Relaxed structures: PtAl

In PtAl, one Pt atom in 16 was replaced by V, Nb or Ru. All runs used one cell of 32 atoms, in which the atoms and the lattice relaxed.

V substituting for Pt in PtAl (P213), 1 in 16, spin-polarized, relaxed in r2SCAN:
{"group": "R3", "cell": {"a": 13.784, "c": 8.524}, "sites": [["Al", "3a", 0, 0, 0.4124], ["Al", "9b", 0.05, 0.352, 0.1975], ["Al", "9b", 0.0552, 0.8505, 0.2047], ["Al", "9b", 0.1382, 0.1157, 0.8572], ["Al", "9b", 0.1467, 0.6982, 0.1968], ["Al", "9b", 0.1678, 0.832, 0.7388], ["Pt", "9b", 0.0203, 0.6368, 0.6361], ["Pt", "9b", 0.0212, 0.1375, 0.6331], ["Pt", "9b", 0.0365, 0.2137, 0.9721], ["Pt", "9b", 0.1642, 0.334, 0.4296], ["Pt", "9b", 0.1905, 0.4697, 0.9609], ["V", "3a", 0, 0, 0.1073]]}

V substituting for Pt in PtAl (P213), 1 in 16, spin-polarized, relaxed in PBEsol:
{"group": "R3", "cell": {"a": 13.75, "c": 8.5}, "sites": [["Al", "3a", 0, 0, 0.4116], ["Al", "9b", 0.0502, 0.3524, 0.1973], ["Al", "9b", 0.0545, 0.8506, 0.2042], ["Al", "9b", 0.1369, 0.1147, 0.8588], ["Al", "9b", 0.1467, 0.6984, 0.1969], ["Al", "9b", 0.1674, 0.8321, 0.7385], ["Pt", "9b", 0.0199, 0.6362, 0.6354], ["Pt", "9b", 0.0208, 0.1372, 0.6329], ["Pt", "9b", 0.0364, 0.2139, 0.9724], ["Pt", "9b", 0.1647, 0.3342, 0.4301], ["Pt", "9b", 0.1895, 0.4694, 0.9604], ["V", "3a", 0, 0, 0.1078]]}

Nb substituting for Pt in PtAl (P213), 1 in 16, relaxed in r2SCAN:
{"group": "R3", "cell": {"a": 13.778, "c": 8.61}, "sites": [["Al", "3a", 0, 0, 0.4136], ["Al", "9b", 0.0489, 0.3518, 0.1989], ["Al", "9b", 0.0573, 0.8476, 0.2097], ["Al", "9b", 0.133, 0.1115, 0.8513], ["Al", "9b", 0.1456, 0.6975, 0.1964], ["Al", "9b", 0.1679, 0.3364, 0.7383], ["Nb", "3a", 0, 0, 0.1066], ["Pt", "9b", 0.022, 0.139, 0.6293], ["Pt", "9b", 0.0227, 0.6371, 0.6353], ["Pt", "9b", 0.0381, 0.2156, 0.9765], ["Pt", "9b", 0.1655, 0.3369, 0.4299], ["Pt", "9b", 0.1906, 0.4682, 0.9611]]}

Nb substituting for Pt in PtAl (P213), 1 in 16, relaxed in PBEsol:
{"group": "R3", "cell": {"a": 13.755, "c": 8.575}, "sites": [["Al", "3a", 0, 0, 0.4136], ["Al", "9b", 0.0493, 0.3523, 0.1984], ["Al", "9b", 0.0566, 0.8483, 0.2086], ["Al", "9b", 0.1336, 0.1118, 0.8534], ["Al", "9b", 0.1459, 0.6977, 0.1967], ["Al", "9b", 0.1679, 0.3362, 0.7379], ["Nb", "3a", 0, 0, 0.1067], ["Pt", "9b", 0.0214, 0.1385, 0.63], ["Pt", "9b", 0.0216, 0.6364, 0.635], ["Pt", "9b", 0.0384, 0.2161, 0.9754], ["Pt", "9b", 0.1658, 0.3364, 0.4303], ["Pt", "9b", 0.1893, 0.4676, 0.9609]]}

Ru substituting for Pt in PtAl (P213), 1 in 16, relaxed in r2SCAN:
{"group": "R3", "cell": {"a": 13.789, "c": 8.442}, "sites": [["Al", "3a", 0, 0, 0.4047], ["Al", "9b", 0.0515, 0.8551, 0.1964], ["Al", "9b", 0.0527, 0.3549, 0.1988], ["Al", "9b", 0.1337, 0.1121, 0.8698], ["Al", "9b", 0.1465, 0.6987, 0.1977], ["Al", "9b", 0.1663, 0.8327, 0.7375], ["Pt", "9b", 0.0185, 0.6349, 0.6332], ["Pt", "9b", 0.0201, 0.1347, 0.6347], ["Pt", "9b", 0.0341, 0.219, 0.9691], ["Pt", "9b", 0.1668, 0.833, 0.4286], ["Pt", "9b", 0.1857, 0.4663, 0.9645], ["Ru", "3a", 0, 0, 0.1045]]}

Ru substituting for Pt in PtAl (P213), 1 in 16, relaxed in PBEsol:
{"group": "R3", "cell": {"a": 13.761, "c": 8.424}, "sites": [["Al", "3a", 0, 0, 0.4043], ["Al", "9b", 0.0514, 0.8551, 0.1965], ["Al", "9b", 0.0527, 0.3549, 0.1988], ["Al", "9b", 0.1336, 0.1122, 0.8699], ["Al", "9b", 0.1466, 0.6987, 0.1977], ["Al", "9b", 0.1662, 0.8328, 0.7375], ["Pt", "9b", 0.018, 0.6346, 0.633], ["Pt", "9b", 0.0195, 0.1343, 0.6345], ["Pt", "9b", 0.0341, 0.2188, 0.9689], ["Pt", "9b", 0.1666, 0.8329, 0.4293], ["Pt", "9b", 0.1851, 0.466, 0.9644], ["Ru", "3a", 0, 0, 0.1044]]}
